Computed properties of TiPb2TaO6 (Pmm2)

This crystal was derived from ScPb2TaO6 (Pmm2; itself made from PbTiO3 by substitution) by replacing Sc by Al, then replacing Al by Ti.

We optimised the atoms and lattice with plane-wave PBE in VASP, keeping the symmetry. For comparison we relaxed it with the machine-learned potential PET-OMat-S.

Computing times, on virtual CPUs of a shared server
Method | k-points | One run
PBE (VASP) | 9×4×9 | 1.9 min on 4 CPUs
r2SCAN (VASP) | 9×4×9 | 3 min on 4 CPUs
PET-OMat-S | n/a | under 1 s on 1 CPU
One run is the wall time to compute the 10-atom cell from scratch, at fixed geometry with those k-points, plus any analysis of its bands, orbitals and charges, which differs between methods.

The density of states is a broadened average over interpolated bands, and can be 20% or more from the value at the Fermi level itself.

{"space_group": "Pmm2 (No. 25)", "abc_angstrom": [4.032, 8.087, 4.032], "angles": [90, 90, 90], "sites": [["O", "2h", 0.5, 0.2507, 0.4675], ["O", "1a", 0, 0, 0.4673], ["O", "1c", 0.5, 0, 0.9642], ["O", "1b", 0, 0.5, 0.4666], ["O", "1d", 0.5, 0.5, 0.9648], ["Ti", "1c", 0.5, 0, 0.4616], ["Ta", "1d", 0.5, 0.5, 0.4626], ["Pb", "2g", 0, 0.2268, 0.9488]]}

Property | PBE | PET-OMat-S
Formation energy (eV/atom) | −2.217 | n/a
Volume per atom (Å³) | 13.15 | 13.21
Bulk modulus (GPa) | n/a | 150
Density of states at E_F (states/eV per atom) | 0.31 | n/a

It has no band gap in PBE, and the states at the Fermi level are mainly Ti d and Ta d.

At 0 K, PET-OMat-S finds no imaginary vibration in a supercell of 40 atoms.